Relaxed structures: SrCo2As2

Films of SrCo2As2 with (101) faces were cut to different thicknesses. Each has the bulk's composition, and bare surfaces. Indices refer to the conventional cell of the ordered crystal (I4/mmm). The in-plane lattice was held at the bulk's, and all atoms relaxed.

The (101) surface of SrCo2As2 (I4/mmm), 3.8 Å film, spin-polarized, relaxed in PBE (Quantum ESPRESSO):
5
Lattice="3.9774 0 0 -1.9887 6.1546 0 0 0 15.6668" pbc="T T F"
As 1.989 0.873 6.433
Co 0 1.748 7.138
Sr 1.989 4.867 7.833
Co 1.989 1.83 8.529
As 0 2.706 9.234
